Relaxed structures: Nb2Mo2Se5Te3

A uniaxial stress strained Nb2Mo2Se5Te3 along [001]. Positive strain is tensile. Indices refer to the conventional cell of the ordered crystal (Pm). On the hexagonal axes of the simpler crystal in which Se and Te aren't told apart, [001] is of the type <0001>. The atoms and the rest of the lattice relaxed, so that the only stress is the imposed one.

Nb2Mo2Se5Te3 (Pm), relaxed in r2SCAN+rVV10 (VASP):
{"group": "Pm", "cell": {"a": 6.022, "b": 3.476, "c": 13.45, "beta": 90.23}, "sites": [["Mo", "1a", 0.1679, 0, 0.2652], ["Mo", "1b", 0.6676, 0.5, 0.2643], ["Nb", "1a", 0.8473, 0, 0.7365], ["Nb", "1b", 0.3164, 0.5, 0.7384], ["Se", "1a", 0.1672, 0, 0.865], ["Se", "1a", 0.1694, 0, 0.6118], ["Se", "1a", 0.8347, 0, 0.3823], ["Se", "1b", 0.3363, 0.5, 0.3824], ["Se", "1b", 0.6618, 0.5, 0.6206], ["Te", "1a", 0.8344, 0, 0.1281], ["Te", "1b", 0.332, 0.5, 0.128], ["Te", "1b", 0.6652, 0.5, 0.8774]]}

Nb2Mo2Se5Te3 (Pm), -1.6% uniaxial strain along [001], relaxed in PBE+D3(BJ) (VASP):
{"group": "Pm", "cell": {"a": 5.954, "b": 3.433, "c": 12.818, "beta": 90.23}, "sites": [["Mo", "1a", 0.168, 0, 0.2636], ["Mo", "1b", 0.6672, 0.5, 0.2624], ["Nb", "1a", 0.8444, 0, 0.739], ["Nb", "1b", 0.3199, 0.5, 0.7413], ["Se", "1a", 0.1668, 0, 0.8743], ["Se", "1a", 0.1681, 0, 0.6076], ["Se", "1a", 0.8344, 0, 0.3871], ["Se", "1b", 0.3365, 0.5, 0.3873], ["Se", "1b", 0.6625, 0.5, 0.6144], ["Te", "1a", 0.8349, 0, 0.1183], ["Te", "1b", 0.3314, 0.5, 0.1178], ["Te", "1b", 0.6658, 0.5, 0.887]]}

Nb2Mo2Se5Te3 (Pm), -1.6% uniaxial strain along [001], relaxed in r2SCAN+rVV10 (VASP):
{"group": "Pm", "cell": {"a": 6.029, "b": 3.48, "c": 13.24, "beta": 90.22}, "sites": [["Mo", "1a", 0.1681, 0, 0.2649], ["Mo", "1b", 0.6678, 0.5, 0.2639], ["Nb", "1a", 0.8475, 0, 0.7369], ["Nb", "1b", 0.3158, 0.5, 0.739], ["Se", "1a", 0.1668, 0, 0.8673], ["Se", "1a", 0.1693, 0, 0.6105], ["Se", "1a", 0.8347, 0, 0.3835], ["Se", "1b", 0.3366, 0.5, 0.3836], ["Se", "1b", 0.6613, 0.5, 0.6195], ["Te", "1a", 0.8349, 0, 0.1259], ["Te", "1b", 0.332, 0.5, 0.1257], ["Te", "1b", 0.6649, 0.5, 0.8793]]}

Nb2Mo2Se5Te3 (Pm), -0.8% uniaxial strain along [001], relaxed in PBE+D3(BJ) (VASP):
{"group": "Pm", "cell": {"a": 5.949, "b": 3.428, "c": 12.923, "beta": 90.24}, "sites": [["Mo", "1a", 0.1682, 0, 0.2639], ["Mo", "1b", 0.6674, 0.5, 0.2626], ["Nb", "1a", 0.8434, 0, 0.7386], ["Nb", "1b", 0.3206, 0.5, 0.7409], ["Se", "1a", 0.1666, 0, 0.873], ["Se", "1a", 0.1675, 0, 0.6082], ["Se", "1a", 0.8347, 0, 0.3866], ["Se", "1b", 0.3368, 0.5, 0.3868], ["Se", "1b", 0.6626, 0.5, 0.6146], ["Te", "1a", 0.8352, 0, 0.1195], ["Te", "1b", 0.3316, 0.5, 0.119], ["Te", "1b", 0.6655, 0.5, 0.8865]]}

Nb2Mo2Se5Te3 (Pm), -0.8% uniaxial strain along [001], relaxed in r2SCAN+rVV10 (VASP):
{"group": "Pm", "cell": {"a": 6.026, "b": 3.478, "c": 13.347, "beta": 90.24}, "sites": [["Mo", "1a", 0.1682, 0, 0.2651], ["Mo", "1b", 0.6679, 0.5, 0.2641], ["Nb", "1a", 0.8471, 0, 0.7367], ["Nb", "1b", 0.316, 0.5, 0.7387], ["Se", "1a", 0.1668, 0, 0.8661], ["Se", "1a", 0.169, 0, 0.6111], ["Se", "1a", 0.835, 0, 0.3829], ["Se", "1b", 0.3367, 0.5, 0.383], ["Se", "1b", 0.6613, 0.5, 0.62], ["Te", "1a", 0.8348, 0, 0.127], ["Te", "1b", 0.3322, 0.5, 0.1268], ["Te", "1b", 0.6649, 0.5, 0.8784]]}

Nb2Mo2Se5Te3 (Pm), +0.8% uniaxial strain along [001], relaxed in PBE+D3(BJ) (VASP):
{"group": "Pm", "cell": {"a": 5.939, "b": 3.416, "c": 13.131, "beta": 90.22}, "sites": [["Mo", "1a", 0.1683, 0, 0.2645], ["Mo", "1b", 0.6674, 0.5, 0.2633], ["Nb", "1a", 0.8413, 0, 0.7377], ["Nb", "1b", 0.323, 0.5, 0.7399], ["Se", "1a", 0.1664, 0, 0.87], ["Se", "1a", 0.1665, 0, 0.6094], ["Se", "1a", 0.8348, 0, 0.3858], ["Se", "1b", 0.3368, 0.5, 0.3861], ["Se", "1b", 0.6633, 0.5, 0.6146], ["Te", "1a", 0.8354, 0, 0.1219], ["Te", "1b", 0.3318, 0.5, 0.1214], ["Te", "1b", 0.665, 0.5, 0.8855]]}

Nb2Mo2Se5Te3 (Pm), +0.8% uniaxial strain along [001], relaxed in r2SCAN+rVV10 (VASP):
{"group": "Pm", "cell": {"a": 6.02, "b": 3.474, "c": 13.563, "beta": 90.27}, "sites": [["Mo", "1a", 0.1682, 0, 0.2654], ["Mo", "1b", 0.668, 0.5, 0.2646], ["Nb", "1a", 0.8471, 0, 0.7362], ["Nb", "1b", 0.316, 0.5, 0.7381], ["Se", "1a", 0.167, 0, 0.8638], ["Se", "1a", 0.1688, 0, 0.6123], ["Se", "1a", 0.8353, 0, 0.3817], ["Se", "1b", 0.3367, 0.5, 0.3818], ["Se", "1b", 0.6613, 0.5, 0.6212], ["Te", "1a", 0.8345, 0, 0.1293], ["Te", "1b", 0.3323, 0.5, 0.1292], ["Te", "1b", 0.665, 0.5, 0.8763]]}

Nb2Mo2Se5Te3 (Pm), +1.6% uniaxial strain along [001], relaxed in PBE+D3(BJ) (VASP):
{"group": "Pm", "cell": {"a": 5.928, "b": 3.413, "c": 13.235, "beta": 90.16}, "sites": [["Mo", "1a", 0.1678, 0, 0.2649], ["Mo", "1b", 0.6665, 0.5, 0.2638], ["Nb", "1a", 0.8365, 0, 0.7374], ["Nb", "1b", 0.3293, 0.5, 0.7391], ["Se", "1a", 0.1662, 0, 0.6109], ["Se", "1a", 0.1667, 0, 0.8673], ["Se", "1a", 0.8339, 0, 0.3855], ["Se", "1b", 0.3357, 0.5, 0.3859], ["Se", "1b", 0.6655, 0.5, 0.6133], ["Te", "1a", 0.8349, 0, 0.1233], ["Te", "1b", 0.3314, 0.5, 0.1226], ["Te", "1b", 0.6656, 0.5, 0.8859]]}

Nb2Mo2Se5Te3 (Pm), +1.6% uniaxial strain along [001], other dimensions held, relaxed in PBE+D3(BJ) (VASP):
{"group": "Pm", "cell": {"a": 5.944, "b": 3.422, "c": 13.235, "beta": 90.24}, "sites": [["Mo", "1a", 0.1682, 0, 0.2647], ["Mo", "1b", 0.6671, 0.5, 0.2636], ["Nb", "1a", 0.8367, 0, 0.7376], ["Nb", "1b", 0.328, 0.5, 0.7392], ["Se", "1a", 0.1656, 0, 0.6111], ["Se", "1a", 0.1666, 0, 0.8674], ["Se", "1a", 0.8348, 0, 0.3851], ["Se", "1b", 0.3365, 0.5, 0.3855], ["Se", "1b", 0.6645, 0.5, 0.614], ["Te", "1a", 0.835, 0, 0.1234], ["Te", "1b", 0.3316, 0.5, 0.1228], ["Te", "1b", 0.6655, 0.5, 0.8855]]}

Nb2Mo2Se5Te3 (Pm), +1.6% uniaxial strain along [001], other dimensions held, relaxed in r2SCAN+rVV10 (VASP):
{"group": "Pm", "cell": {"a": 6.021, "b": 3.475, "c": 13.67, "beta": 90.24}, "sites": [["Mo", "1a", 0.168, 0, 0.2655], ["Mo", "1b", 0.6678, 0.5, 0.2647], ["Nb", "1a", 0.8469, 0, 0.7361], ["Nb", "1b", 0.3164, 0.5, 0.7379], ["Se", "1a", 0.1671, 0, 0.8625], ["Se", "1a", 0.169, 0, 0.6131], ["Se", "1a", 0.835, 0, 0.381], ["Se", "1b", 0.3364, 0.5, 0.3811], ["Se", "1b", 0.6617, 0.5, 0.6219], ["Te", "1a", 0.8343, 0, 0.1305], ["Te", "1b", 0.3323, 0.5, 0.1304], ["Te", "1b", 0.6651, 0.5, 0.8753]]}
